Relaxed structures: HfNbMnCo

Films of HfNbMnCo with (110) faces were cut to different thicknesses. Each has the bulk's composition, and bare surfaces. The in-plane lattice was held at the bulk's, and all atoms relaxed.

The (110) surface of HfNbMnCo (F-43m), 4.3 Å film, spin-polarized, relaxed in r2SCAN:
8
Lattice="6.2095 0 0 0 4.3908 0 0 0 15.172" pbc="T T F"
Hf 3.071 2.195 6.278
Mn 4.77 0 6.557
Nb 0.025 2.195 6.599
Co 1.448 0 6.839
Co 4.553 2.195 8.333
Nb 3.13 0 8.573
Mn 1.666 2.195 8.615
Hf 6.175 0 8.894

The (110) surface of HfNbMnCo (F-43m), 4.3 Å film, spin-polarized, relaxed in PBEsol:
8
Lattice="6.1433 0 0 0 4.3439 0 0 0 15.172" pbc="T T F"
Hf 3.059 2.172 6.335
Co 1.452 0 6.746
Mn 4.685 0 6.742
Nb 0.019 2.172 6.657
Mn 1.613 2.172 8.43
Co 4.523 2.172 8.426
Nb 3.091 0 8.515
Hf 6.131 0 8.837

The (110) surface of HfNbMnCo (F-43m), 6.5 Å film, spin-polarized, relaxed in r2SCAN:
12
Lattice="6.2095 0 0 0 4.3908 0 0 0 17.3439" pbc="T T F"
Mn 4.708 0 6.404
Hf 3.066 2.195 6.375
Nb 0.078 2.195 6.528
Co 1.548 0 6.648
Nb 3.055 0 8.672
Hf 6.195 0 8.672
Mn 1.542 2.195 8.672
Co 4.559 2.195 8.672
Co 1.548 0 10.696
Nb 0.078 2.195 10.816
Mn 4.708 0 10.94
Hf 3.066 2.195 10.969

The (110) surface of HfNbMnCo (F-43m), 6.5 Å film, spin-polarized, relaxed in PBEsol:
12
Lattice="6.1433 0 0 0 4.3439 0 0 0 17.3439" pbc="T T F"
Hf 3.059 2.172 6.394
Mn 4.639 0 6.65
Nb 0 2.172 6.559
Co 1.536 0 6.711
Hf 0 0 8.672
Nb 3.076 0 8.672
Mn 1.549 2.172 8.672
Co 4.551 2.172 8.672
Co 1.536 0 10.633
Mn 4.639 0 10.694
Nb 0 2.172 10.785
Hf 3.059 2.172 10.95

The (110) surface of HfNbMnCo (F-43m), 8.7 Å film, spin-polarized, relaxed in r2SCAN:
16
Lattice="6.2095 0 0 0 4.3908 0 0 0 19.5159" pbc="T T F"
Mn 4.751 0 6.353
Hf 3.055 2.195 6.358
Nb 0.09 2.195 6.534
Co 1.51 0 6.632
Nb 3.063 0 8.625
Mn 1.552 2.195 8.596
Co 4.617 2.195 8.554
Hf 6.199 0 8.743
Hf 3.095 2.195 10.772
Mn 4.656 0 10.92
Nb 6.168 2.195 10.891
Co 1.512 0 10.962
Co 4.615 2.195 12.884
Nb 3.195 0 12.982
Hf 6.16 0 13.158
Mn 1.647 2.195 13.163

The (110) surface of HfNbMnCo (F-43m), 8.7 Å film, spin-polarized, relaxed in PBEsol:
16
Lattice="6.1433 0 0 0 4.3439 0 0 0 19.5159" pbc="T T F"
Hf 3.074 2.172 6.367
Nb 0.005 2.172 6.578
Co 1.473 0 6.699
Mn 4.64 0 6.724
Nb 3.083 0 8.561
Mn 1.544 2.172 8.596
Co 4.609 2.172 8.621
Hf 0 0 8.75
Hf 3.072 2.172 10.766
Co 1.538 0 10.895
Mn 4.616 0 10.92
Nb 0.012 2.172 10.954
Mn 1.568 2.172 12.792
Co 4.545 2.172 12.817
Nb 3.077 0 12.938
Hf 0.003 0 13.148
